AgRh3 (Pm-3m)

AgRh3 was modelled from Rh (Fm-3m) by replacing 25% of the Rh by Ag in an ordered pattern.

Method
We optimised the atoms and lattice with plane-wave PBEsol in Quantum ESPRESSO, keeping the symmetry. We then ran all-electron PBE (FLEUR) on the result. For comparison we relaxed it with LDA (GPAW).

Computing times, on virtual CPUs of a shared server
Method | k-points | One run
PBEsol (Quantum ESPRESSO) | 9×9×9 | 3.5 min on 2 CPUs
LDA (GPAW) | 9×9×9 | not given
PBE (FLEUR) | 9×9×9 | not given
One run is the wall time to compute the 4-atom cell from scratch, at fixed geometry with those k-points, plus any analysis of its bands, orbitals and charges, which differs between methods.

The density of states is a broadened average over interpolated bands, and can be 20% or more from the value at the Fermi level itself. The orbitals' densities at the program's own Fermi level add up to more than the PBEsol density of states. Two such values in three are over 10% too low, and some by half. The spins were started parallel, and another order may lie lower.

Properties
Method | Formation energy (eV/atom) | Spin moment per atom (μB) | Volume per atom (Å³) | Density of states within 0.4 eV of E_F (states/eV per atom)
PBEsol | 0.297 | 0.11 | 14.28 | 1.59
LDA | 0.292 | 0.00 | 13.97 | 1.56
PBE | n/a | 0.17 | n/a | 1.56

It has no band gap in PBEsol, and the states at the Fermi level are mainly Rh d. In VASP, PBEsol gives a spin moment per atom of 0.05 μB. With 12×12×12 k-points in place of 9×9×9, PBEsol gives a spin moment per atom of 0.00 μB.

Stability
At 0 K, PBEsol in the program VASP finds no imaginary vibration at the zone centre. In PBEsol it is unstable against its elements.

Structure
The crystal is cubic (Pm-3m). Its primitive cell in POSCAR format:
AgRh3
1.0
3.8515 0 0
0 3.8515 0
0 0 3.8515
Ag Rh
1 3
Direct
0 0 0
0 0.5 0.5
0.5 0 0.5
0.5 0.5 0